Computed properties of TaMoPt4 (Pmmm)

TaMoPt4 was built from NbMoPt4 (Pmmm) by replacing Nb by Ta.

How was it computed?
We optimised the atoms and lattice with plane-wave r2SCAN, keeping the symmetry. For comparison we relaxed it with the hybrid HSE06 and PBEsol.

Computing times, on virtual CPUs of a shared AMD EPYC server
Method | k-points | One run
r2SCAN | 14×10×5 | 81 s on 1 CPU
PBEsol | 14×10×5 | 56 s on 1 CPU
r2SCAN+SOC | 14×10×5 | 2.2 min on 2 CPUs
HSE06 | 11×8×4 | 1.9 min on 4 CPUs
HISS | 11×8×4 | 67 s on 4 CPUs
One run is the wall time to compute the 6-atom cell from scratch, at fixed geometry with those k-points, plus any analysis of its bands, orbitals and charges, which differs between methods.

HSE06 tends to make a metal's bands too wide and its moments too large, so a GGA is often nearer to measurement. The density of states is a broadened average over interpolated bands, and can be 20% or more from the value at the Fermi level itself.

Where are the atoms?
data_TaMoPt4
_symmetry_space_group_name_H-M 'Pmmm'
_symmetry_Int_Tables_number 47
_cell_length_a 2.791
_cell_length_b 3.95
_cell_length_c 8.409
_cell_angle_alpha 90
_cell_angle_beta 90
_cell_angle_gamma 90
loop_
_atom_site_label
_atom_site_fract_x
_atom_site_fract_y
_atom_site_fract_z
Ta1 0 0 0
Mo1 0.5 0.5 0.5
Pt1 0 0 0.3386
Pt2 0.5 0.5 0.1656

What is known of its stability?
At 0 K, r2SCAN finds no imaginary vibration at the zone centre, though the machine-learned potential PET-MAD-S 1.6 finds it unstable, with imaginary vibration in a supercell of 48 atoms (down to 97i cm⁻¹).

What does the calculation predict?
Property | Method and value
Formation energy (eV/atom) | r2SCAN gives −0.592, HSE06 gives −0.659, PBEsol gives −0.583
Volume per atom (Å³) | r2SCAN gives 15.45, HSE06 gives 15.29, PBEsol gives 15.21
Bulk modulus (GPa) | HSE06 gives 295, PBEsol gives 295
Density of states at E_F (states/eV per atom) | r2SCAN gives 0.55, HSE06 gives 0.41, PBEsol gives 0.58
Shear modulus (GPa) | HSE06 gives 142, PBEsol gives 141
Debye temperature from elasticity (K) | HSE06 gives 364, PBEsol gives 363

It has no band gap in r2SCAN, and the states at the Fermi level are mainly Pt d and Mo d. It has none in HSE06 or HISS either.